Relaxed structures: CaPS3

Sheets with different numbers of (0001) layers were taken from layered CaPS3, stacked as in the bulk. Indices refer to the conventional cell of the ordered crystal (R-3). Each sheet stands free in vacuum, and its atoms and in-plane lattice relaxed.

CaPS3 (R-3), relaxed in r2SCAN+D4 (our DFT code):
{"group": "R-3", "cell": {"a": 6.498, "c": 19.498}, "sites": [["Ca", "6c", 0, 0, 0.1826], ["P", "6c", 0, 0, 0.4433], ["S", "18f", 0.0141, 0.6247, 0.2522]]}

A sheet of CaPS3 (R-3), 1 layer, relaxed in HSE06+D3 (VASP):
10
Lattice="6.508 0 0 -3.254 5.6361 0 0 0 16.3848" pbc="T T F"
S 0.752 1.967 6.526
S -1.926 4.001 6.526
S 1.175 5.304 6.526
P 0 3.757 7.091
Ca 3.254 1.879 7.865
Ca 0 0 8.52
P 0 3.757 9.294
S -1.175 2.211 9.858
S 1.926 3.513 9.858
S -0.752 5.548 9.858

A sheet of CaPS3 (R-3), 1 layer, relaxed in rVV10 (our DFT code):
10
Lattice="6.5171 0 0 -3.2586 5.644 0 0 0 16.3848" pbc="T T F"
S 0.749 1.931 6.502
S -1.961 4.029 6.502
S 1.212 5.328 6.502
P 0 3.763 7.07
Ca 3.259 1.881 7.842
Ca 0 0 8.542
P 0 3.763 9.315
S -1.212 2.198 9.883
S 1.961 3.496 9.883
S -0.749 5.594 9.883

A sheet of CaPS3 (R-3), 1 layer, relaxed in r2SCAN+D3(BJ) (our DFT code):
10
Lattice="6.488 0 0 -3.244 5.6188 0 0 0 16.3848" pbc="T T F"
S 0.752 1.944 6.524
S -1.936 3.995 6.524
S 1.184 5.298 6.524
P 0 3.746 7.086
Ca 3.244 1.873 7.865
Ca 0 0 8.519
P 0 3.746 9.299
S -1.184 2.194 9.861
S 1.936 3.496 9.861
S -0.752 5.547 9.861

A sheet of CaPS3 (R-3), 1 layer, relaxed in r2SCAN+D4 (our DFT code):
10
Lattice="6.4949 0 0 -3.2474 5.6247 0 0 0 16.3848" pbc="T T F"
S 0.754 1.948 6.525
S -1.937 3.998 6.525
S 1.183 5.303 6.525
P 0 3.75 7.086
Ca 3.247 1.875 7.867
Ca 0 0 8.518
P 0 3.75 9.298
S -1.183 2.196 9.86
S 1.937 3.502 9.86
S -0.754 5.551 9.86

A sheet of CaPS3 (R-3), 2 layers, relaxed in HSE06+D3 (VASP):
20
Lattice="6.5058 0 0 -3.2529 5.6342 0 0 0 22.8127" pbc="T T F"
S 0.75 1.964 6.409
S -1.927 4.003 6.409
S 1.177 5.302 6.409
P 0 3.756 6.969
Ca 3.253 1.878 7.747
Ca 0 0 8.408
P 0 3.756 9.17
S -1.175 2.212 9.737
S 1.925 3.51 9.737
S -0.749 5.546 9.737
S 4.581 0.246 13.076
S 1.175 1.544 13.076
S 4.002 3.845 13.076
P 0 0 13.643
Ca 0 3.756 14.404
Ca 3.253 1.878 15.066
P 0 0 15.844
S -0.75 1.792 16.404
S 2.076 4.089 16.404
S -1.326 5.388 16.404

A sheet of CaPS3 (R-3), 2 layers, relaxed in rVV10 (our DFT code):
20
Lattice="6.5231 0 0 -3.2616 5.6492 0 0 0 22.8127" pbc="T T F"
S 0.762 1.938 6.492
S -1.964 4.02 6.492
S 1.202 5.34 6.492
P 0 3.766 7.055
Ca 3.262 1.883 7.856
Ca 0 0 8.519
P 0 3.766 9.299
S -1.198 2.193 9.876
S 1.961 3.515 9.876
S -0.763 5.59 9.876
S 4.562 0.251 12.937
S 1.198 1.573 12.937
S 4.025 3.825 12.937
P 0 0 13.513
Ca 0 3.766 14.294
Ca 3.262 1.883 14.957
P 0 0 15.758
S -0.762 1.828 16.321
S 2.059 4.075 16.321
S -1.297 5.395 16.321

A sheet of CaPS3 (R-3), 2 layers, relaxed in r2SCAN+D3(BJ) (our DFT code):
20
Lattice="6.4875 0 0 -3.2437 5.6183 0 0 0 22.8127" pbc="T T F"
S 0.756 1.945 6.51
S -1.938 3.991 6.51
S 1.182 5.301 6.51
P 0 3.746 7.067
Ca 3.244 1.873 7.861
Ca 0 0 8.504
P 0 3.746 9.278
S -1.179 2.192 9.845
S 1.935 3.502 9.845
S -0.756 5.543 9.845
S 4.553 0.244 12.967
S 1.179 1.554 12.967
S 4 3.821 12.967
P 0 0 13.535
Ca 0 3.746 14.308
Ca 3.244 1.873 14.951
P 0 0 15.745
S -0.756 1.801 16.303
S 2.062 4.063 16.303
S -1.306 5.373 16.303

A sheet of CaPS3 (R-3), 2 layers, relaxed in r2SCAN+D4 (our DFT code):
20
Lattice="6.4965 0 0 -3.2483 5.6262 0 0 0 22.8127" pbc="T T F"
S 0.759 1.951 6.483
S -1.939 3.993 6.483
S 1.179 5.308 6.483
P 0 3.751 7.042
Ca 3.248 1.875 7.837
Ca 0 0 8.473
P 0 3.751 9.252
S -1.177 2.194 9.819
S 1.936 3.51 9.819
S -0.76 5.548 9.819
S 4.56 0.241 12.994
S 1.177 1.556 12.994
S 4.008 3.829 12.994
P 0 0 13.56
Ca 0 3.751 14.34
Ca 3.248 1.875 14.976
P 0 0 15.771
S -0.759 1.8 16.329
S 2.069 4.068 16.329
S -1.31 5.384 16.329

A sheet of CaPS3 (R-3), 3 layers, relaxed in HSE06+D3 (VASP):
30
Lattice="6.5062 0 0 -3.2531 5.6345 0 0 0 29.2407" pbc="T T F"
S 0.752 1.965 6.299
S -1.927 4 6.299
S 1.175 5.303 6.299
P 0 3.756 6.859
Ca 3.253 1.878 7.641
Ca 0 0 8.295
P 0 3.756 9.06
S -1.173 2.211 9.627
S 1.925 3.513 9.627
S -0.751 5.545 9.627
S 4.581 0.246 12.959
S 1.175 1.545 12.959
S 4.003 3.844 12.959
P 0 0 13.521
Ca 0 3.756 14.29
Ca 3.253 1.878 14.951
P 0 0 15.72
S -0.75 1.79 16.282
S 2.078 4.09 16.282
S -1.328 5.389 16.282
S 4.005 0.09 19.613
S 1.328 2.122 19.613
S 4.426 3.423 19.613
P 3.253 1.878 20.18
Ca 0 0 20.945
Ca 0 3.756 21.6
P 3.253 1.878 22.382
S 2.078 0.331 22.942
S 5.18 1.634 22.942
S 2.501 3.669 22.942

A sheet of CaPS3 (R-3), 3 layers, relaxed in rVV10 (our DFT code):
30
Lattice="6.5256 0 0 -3.2628 5.6514 0 0 0 29.2407" pbc="T T F"
S 0.764 1.94 6.487
S -1.964 4.02 6.487
S 1.2 5.343 6.487
P 0 3.768 7.051
Ca 3.263 1.884 7.854
Ca 0 0 8.511
P 0 3.768 9.295
S -1.197 2.193 9.871
S 1.962 3.519 9.871
S -0.765 5.591 9.871
S 4.562 0.24 12.927
S 1.19 1.581 12.927
S 4.037 3.83 12.927
P 0 0 13.499
Ca 0 3.768 14.306
Ca 3.263 1.884 14.935
P 0 0 15.742
S -0.774 1.821 16.314
S 2.073 4.071 16.314
S -1.299 5.411 16.314
S 4.028 0.06 19.37
S 1.301 2.133 19.37
S 4.459 3.458 19.37
P 3.263 1.884 19.946
Ca 0 0 20.73
Ca 0 3.768 21.386
P 3.263 1.884 22.19
S 2.062 0.309 22.753
S 5.227 1.632 22.753
S 2.499 3.711 22.753

A sheet of CaPS3 (R-3), 3 layers, relaxed in r2SCAN+D3(BJ) (our DFT code):
30
Lattice="6.4869 0 0 -3.2435 5.6179 0 0 0 29.2407" pbc="T T F"
S 0.755 1.944 6.505
S -1.938 3.992 6.505
S 1.183 5.3 6.505
P 0 3.745 7.063
Ca 3.243 1.873 7.855
Ca 0 0 8.502
P 0 3.745 9.273
S -1.18 2.192 9.84
S 1.935 3.5 9.84
S -0.755 5.543 9.84
S 4.551 0.243 12.954
S 1.179 1.555 12.954
S 4.001 3.82 12.954
P 0 0 13.517
Ca 0 3.745 14.301
Ca 3.243 1.873 14.94
P 0 0 15.724
S -0.758 1.798 16.287
S 2.065 4.062 16.287
S -1.307 5.375 16.287
S 3.998 0.075 19.4
S 1.309 2.118 19.4
S 4.423 3.425 19.4
P 3.243 1.873 19.968
Ca 0 0 20.739
Ca 0 3.745 21.386
P 3.243 1.873 22.178
S 2.061 0.318 22.736
S 5.181 1.625 22.736
S 2.489 3.674 22.736

A sheet of CaPS3 (R-3), 3 layers, relaxed in r2SCAN+D4 (our DFT code):
30
Lattice="6.497 0 0 -3.2485 5.6266 0 0 0 29.2407" pbc="T T F"
S 0.76 1.951 6.447
S -1.939 3.993 6.447
S 1.179 5.309 6.447
P 0 3.751 7.005
Ca 3.249 1.876 7.801
Ca 0 0 8.435
P 0 3.751 9.216
S -1.176 2.194 9.782
S 1.936 3.511 9.782
S -0.76 5.548 9.782
S 4.559 0.236 12.953
S 1.173 1.56 12.953
S 4.013 3.831 12.953
P 0 0 13.516
Ca 0 3.751 14.309
Ca 3.249 1.876 14.931
P 0 0 15.725
S -0.764 1.796 16.288
S 2.075 4.067 16.288
S -1.311 5.39 16.288
S 4.009 0.078 19.459
S 1.312 2.116 19.459
S 4.425 3.432 19.459
P 3.249 1.876 20.025
Ca 0 0 20.805
Ca 0 3.751 21.44
P 3.249 1.876 22.236
S 2.07 0.318 22.794
S 5.187 1.634 22.794
S 2.489 3.675 22.794

A sheet of CaPS3 (R-3), 4 layers, relaxed in HSE06+D3 (VASP):
40
Lattice="6.5064 0 0 -3.2532 5.6347 0 0 0 35.6686" pbc="T T F"
S 0.753 1.966 6.192
S -1.927 4 6.192
S 1.174 5.304 6.192
P 0 3.756 6.752
Ca 3.253 1.878 7.535
Ca 0 0 8.188
P 0 3.756 8.953
S -1.172 2.211 9.52
S 1.925 3.514 9.52
S -0.752 5.545 9.52
S 4.581 0.244 12.856
S 1.174 1.546 12.856
S 4.005 3.845 12.856
P 0 0 13.419
Ca 0 3.756 14.19
Ca 3.253 1.878 14.847
P 0 0 15.618
S -0.751 1.79 16.18
S 2.079 4.089 16.18
S -1.328 5.391 16.18
S 4.005 0.089 19.489
S 1.328 2.122 19.489
S 4.427 3.424 19.489
P 3.253 1.878 20.051
Ca 0 0 20.822
Ca 0 3.756 21.479
P 3.253 1.878 22.25
S 2.079 0.333 22.812
S 5.179 1.634 22.812
S 2.502 3.668 22.812
S 0.752 1.968 26.148
S -1.925 3.999 26.148
S 1.172 5.302 26.148
P 0 3.756 26.715
Ca 3.253 1.878 27.481
Ca 0 0 28.134
P 0 3.756 28.917
S -1.174 2.209 29.477
S 1.927 3.513 29.477
S -0.753 5.547 29.477

A sheet of CaPS3 (R-3), 4 layers, relaxed in rVV10 (our DFT code):
40
Lattice="6.5268 0 0 -3.2634 5.6524 0 0 0 35.6686" pbc="T T F"
S 0.764 1.941 6.485
S -1.965 4.02 6.485
S 1.2 5.344 6.485
P 0 3.768 7.049
Ca 3.263 1.884 7.852
Ca 0 0 8.509
P 0 3.768 9.293
S -1.197 2.194 9.869
S 1.962 3.519 9.869
S -0.765 5.592 9.869
S 4.563 0.24 12.924
S 1.19 1.581 12.924
S 4.038 3.832 12.924
P 0 0 13.496
Ca 0 3.768 14.303
Ca 3.263 1.884 14.931
P 0 0 15.739
S -0.775 1.821 16.31
S 2.074 4.071 16.31
S -1.299 5.413 16.31
S 4.038 0.063 19.358
S 1.299 2.124 19.358
S 4.453 3.465 19.358
P 3.263 1.884 19.93
Ca 0 0 20.738
Ca 0 3.768 21.366
P 3.263 1.884 22.172
S 2.074 0.303 22.745
S 5.227 1.645 22.745
S 2.489 3.705 22.745
S 0.765 1.945 25.8
S -1.962 4.017 25.8
S 1.197 5.343 25.8
P 0 3.768 26.376
Ca 3.263 1.884 27.16
Ca 0 0 27.816
P 0 3.768 28.62
S -1.2 2.193 29.183
S 1.965 3.517 29.183
S -0.764 5.595 29.183

A sheet of CaPS3 (R-3), 4 layers, relaxed in r2SCAN+D3(BJ) (our DFT code):
40
Lattice="6.487 0 0 -3.2435 5.6179 0 0 0 35.6686" pbc="T T F"
S 0.755 1.944 6.507
S -1.938 3.992 6.507
S 1.183 5.3 6.507
P 0 3.745 7.065
Ca 3.244 1.873 7.858
Ca 0 0 8.503
P 0 3.745 9.275
S -1.179 2.192 9.842
S 1.935 3.5 9.842
S -0.755 5.543 9.842
S 4.551 0.241 12.951
S 1.177 1.556 12.951
S 4.003 3.82 12.951
P 0 0 13.513
Ca 0 3.745 14.3
Ca 3.244 1.873 14.935
P 0 0 15.721
S -0.759 1.798 16.283
S 2.066 4.062 16.283
S -1.307 5.377 16.283
S 4.003 0.075 19.385
S 1.307 2.114 19.385
S 4.421 3.429 19.385
P 3.244 1.873 19.948
Ca 0 0 20.734
Ca 0 3.745 21.369
P 3.244 1.873 22.155
S 2.066 0.316 22.718
S 5.18 1.631 22.718
S 2.484 3.67 22.718
S 0.755 1.947 25.826
S -1.935 3.99 25.826
S 1.179 5.298 25.826
P 0 3.745 26.394
Ca 3.244 1.873 27.166
Ca 0 0 27.811
P 0 3.745 28.604
S -1.183 2.191 29.162
S 1.938 3.499 29.162
S -0.755 5.547 29.162

A sheet of CaPS3 (R-3), 4 layers, relaxed in r2SCAN+D4 (our DFT code):
40
Lattice="6.4975 0 0 -3.2487 5.627 0 0 0 35.6686" pbc="T T F"
S 0.76 1.952 6.411
S -1.939 3.993 6.411
S 1.178 5.31 6.411
P 0 3.751 6.969
Ca 3.249 1.876 7.766
Ca 0 0 8.399
P 0 3.751 9.18
S -1.176 2.194 9.746
S 1.936 3.511 9.746
S -0.76 5.548 9.746
S 4.56 0.235 12.916
S 1.173 1.56 12.916
S 4.014 3.831 12.916
P 0 0 13.479
Ca 0 3.751 14.273
Ca 3.249 1.876 14.893
P 0 0 15.688
S -0.765 1.796 16.251
S 2.076 4.067 16.251
S -1.311 5.392 16.251
S 4.014 0.08 19.418
S 1.311 2.111 19.418
S 4.421 3.436 19.418
P 3.249 1.876 19.981
Ca 0 0 20.775
Ca 0 3.751 21.395
P 3.249 1.876 22.19
S 2.076 0.315 22.753
S 5.186 1.64 22.753
S 2.484 3.671 22.753
S 0.76 1.954 25.922
S -1.936 3.991 25.922
S 1.176 5.308 25.922
P 0 3.751 26.488
Ca 3.249 1.876 27.27
Ca 0 0 27.903
P 0 3.751 28.699
S -1.178 2.193 29.257
S 1.939 3.51 29.257
S -0.76 5.551 29.257
